Relaxed structures: Mg4SnSiO8

A uniaxial stress strained Mg4SnSiO8 along [0001]. Positive strain is tensile. Indices refer to the conventional cell of the ordered crystal (P3m1). The atoms and the rest of the lattice relaxed, so that the only stress is the imposed one.

Mg4SnSiO8 (P3m1), relaxed in revTPSS (VASP):
{"group": "P3m1", "cell": {"a": 6.044, "c": 5.049}, "sites": [["Mg", "1a", 0, 0, 0.0305], ["Mg", "3d", 0.0082, 0.5041, 0.4912], ["O", "1b", "1/3", "2/3", 0.2562], ["O", "1c", "2/3", "1/3", 0.6639], ["O", "3d", 0.1899, 0.3798, 0.7842], ["O", "3d", 0.3399, 0.17, 0.2502], ["Si", "1b", "1/3", "2/3", 0.9282], ["Sn", "1c", "2/3", "1/3", 0.0445]]}

Mg4SnSiO8 (P3m1), +0.5% uniaxial strain along [0001], relaxed in PBEsol (VASP):
{"group": "P3m1", "cell": {"a": 6.016, "c": 5.05}, "sites": [["Mg", "1a", 0, 0, 0.0317], ["Mg", "3d", 0.0076, 0.5038, 0.4914], ["O", "1b", "1/3", "2/3", 0.2564], ["O", "1c", "2/3", "1/3", 0.6674], ["O", "3d", 0.1896, 0.3793, 0.7841], ["O", "3d", 0.3422, 0.1711, 0.2485], ["Si", "1b", "1/3", "2/3", 0.9285], ["Sn", "1c", "2/3", "1/3", 0.0439]]}

Mg4SnSiO8 (P3m1), +0.5% uniaxial strain along [0001], relaxed in revTPSS (VASP):
{"group": "P3m1", "cell": {"a": 6.036, "c": 5.074}, "sites": [["Mg", "1a", 0, 0, 0.0309], ["Mg", "3d", 0.0079, 0.504, 0.491], ["O", "1b", "1/3", "2/3", 0.2552], ["O", "1c", "2/3", "1/3", 0.6648], ["O", "3d", 0.1897, 0.3795, 0.7845], ["O", "3d", 0.3402, 0.1701, 0.2502], ["Si", "1b", "1/3", "2/3", 0.9283], ["Sn", "1c", "2/3", "1/3", 0.044]]}

Mg4SnSiO8 (P3m1), +0.5% uniaxial strain along [0001], relaxed in LDA (SIESTA):
{"group": "P3m1", "cell": {"a": 5.964, "c": 5.029}, "sites": [["Mg", "1a", 0, 0, 0.0272], ["Mg", "3d", 0.0086, 0.5043, 0.4912], ["O", "1b", "1/3", "2/3", 0.2575], ["O", "1c", "2/3", "1/3", 0.6639], ["O", "3d", 0.1893, 0.3785, 0.7847], ["O", "3d", 0.3401, 0.1701, 0.2504], ["Si", "1b", "1/3", "2/3", 0.9304], ["Sn", "1c", "2/3", "1/3", 0.0419]]}

Mg4SnSiO8 (P3m1), +1% uniaxial strain along [0001], relaxed in PBEsol (VASP):
{"group": "P3m1", "cell": {"a": 6.008, "c": 5.075}, "sites": [["Mg", "1a", 0, 0, 0.0321], ["Mg", "3d", 0.0073, 0.5037, 0.4912], ["O", "1b", "1/3", "2/3", 0.2554], ["O", "1c", "2/3", "1/3", 0.6683], ["O", "3d", 0.1895, 0.379, 0.7844], ["O", "3d", 0.3425, 0.1712, 0.2485], ["Si", "1b", "1/3", "2/3", 0.9285], ["Sn", "1c", "2/3", "1/3", 0.0435]]}

Mg4SnSiO8 (P3m1), +1% uniaxial strain along [0001], relaxed in revTPSS (VASP):
{"group": "P3m1", "cell": {"a": 6.028, "c": 5.1}, "sites": [["Mg", "1a", 0, 0, 0.0312], ["Mg", "3d", 0.0076, 0.5038, 0.4907], ["O", "1b", "1/3", "2/3", 0.2542], ["O", "1c", "2/3", "1/3", 0.6656], ["O", "3d", 0.1896, 0.3792, 0.7848], ["O", "3d", 0.3404, 0.1702, 0.2502], ["Si", "1b", "1/3", "2/3", 0.9283], ["Sn", "1c", "2/3", "1/3", 0.0434]]}

Mg4SnSiO8 (P3m1), +1% uniaxial strain along [0001], relaxed in LDA (SIESTA):
{"group": "P3m1", "cell": {"a": 5.956, "c": 5.054}, "sites": [["Mg", "1a", 0, 0, 0.0276], ["Mg", "3d", 0.0084, 0.5042, 0.491], ["O", "1b", "1/3", "2/3", 0.2566], ["O", "1c", "2/3", "1/3", 0.6648], ["O", "3d", 0.1891, 0.3782, 0.785], ["O", "3d", 0.3404, 0.1702, 0.2504], ["Si", "1b", "1/3", "2/3", 0.9304], ["Sn", "1c", "2/3", "1/3", 0.0414]]}

Mg4SnSiO8 (P3m1), +1.5% uniaxial strain along [0001], relaxed in PBEsol (VASP):
{"group": "P3m1", "cell": {"a": 6.001, "c": 5.1}, "sites": [["Mg", "1a", 0, 0, 0.0324], ["Mg", "3d", 0.0071, 0.5035, 0.4909], ["O", "1b", "1/3", "2/3", 0.2544], ["O", "1c", "2/3", "1/3", 0.6692], ["O", "3d", 0.1894, 0.3787, 0.7847], ["O", "3d", 0.3427, 0.1714, 0.2485], ["Si", "1b", "1/3", "2/3", 0.9286], ["Sn", "1c", "2/3", "1/3", 0.043]]}

Mg4SnSiO8 (P3m1), +1.5% uniaxial strain along [0001], relaxed in revTPSS (VASP):
{"group": "P3m1", "cell": {"a": 6.02, "c": 5.125}, "sites": [["Mg", "1a", 0, 0, 0.0316], ["Mg", "3d", 0.0074, 0.5037, 0.4904], ["O", "1b", "1/3", "2/3", 0.2532], ["O", "1c", "2/3", "1/3", 0.6665], ["O", "3d", 0.1894, 0.3789, 0.7851], ["O", "3d", 0.3407, 0.1703, 0.2502], ["Si", "1b", "1/3", "2/3", 0.9284], ["Sn", "1c", "2/3", "1/3", 0.0429]]}

Mg4SnSiO8 (P3m1), +1.5% uniaxial strain along [0001], relaxed in LDA (SIESTA):
{"group": "P3m1", "cell": {"a": 5.948, "c": 5.079}, "sites": [["Mg", "1a", 0, 0, 0.028], ["Mg", "3d", 0.0081, 0.5041, 0.4908], ["O", "1b", "1/3", "2/3", 0.2556], ["O", "1c", "2/3", "1/3", 0.6657], ["O", "3d", 0.189, 0.3779, 0.7853], ["O", "3d", 0.3406, 0.1703, 0.2504], ["Si", "1b", "1/3", "2/3", 0.9305], ["Sn", "1c", "2/3", "1/3", 0.041]]}

Mg4SnSiO8 (P3m1), +1.5% uniaxial strain along [0001], other dimensions held, relaxed in PBEsol (VASP):
{"group": "P3m1", "cell": {"a": 6.024, "c": 5.1}, "sites": [["Mg", "1a", 0, 0, 0.0339], ["Mg", "3d", 0.0071, 0.5036, 0.4911], ["O", "1b", "1/3", "2/3", 0.2543], ["O", "1c", "2/3", "1/3", 0.6691], ["O", "3d", 0.1898, 0.3797, 0.7844], ["O", "3d", 0.3434, 0.1717, 0.2483], ["Si", "1b", "1/3", "2/3", 0.9282], ["Sn", "1c", "2/3", "1/3", 0.0432]]}

Mg4SnSiO8 (P3m1), +1.5% uniaxial strain along [0001], other dimensions held, relaxed in revTPSS (VASP):
{"group": "P3m1", "cell": {"a": 6.044, "c": 5.125}, "sites": [["Mg", "1a", 0, 0, 0.0331], ["Mg", "3d", 0.0074, 0.5037, 0.4906], ["O", "1b", "1/3", "2/3", 0.2531], ["O", "1c", "2/3", "1/3", 0.6664], ["O", "3d", 0.1899, 0.3798, 0.7848], ["O", "3d", 0.3413, 0.1707, 0.25], ["Si", "1b", "1/3", "2/3", 0.928], ["Sn", "1c", "2/3", "1/3", 0.0432]]}

Mg4SnSiO8 (P3m1), +1.5% uniaxial strain along [0001], other dimensions held, relaxed in LDA (SIESTA):
{"group": "P3m1", "cell": {"a": 5.973, "c": 5.079}, "sites": [["Mg", "1a", 0, 0, 0.0293], ["Mg", "3d", 0.0082, 0.5041, 0.4909], ["O", "1b", "1/3", "2/3", 0.2556], ["O", "1c", "2/3", "1/3", 0.6655], ["O", "3d", 0.1894, 0.3789, 0.7851], ["O", "3d", 0.3413, 0.1707, 0.2501], ["Si", "1b", "1/3", "2/3", 0.9302], ["Sn", "1c", "2/3", "1/3", 0.0411]]}
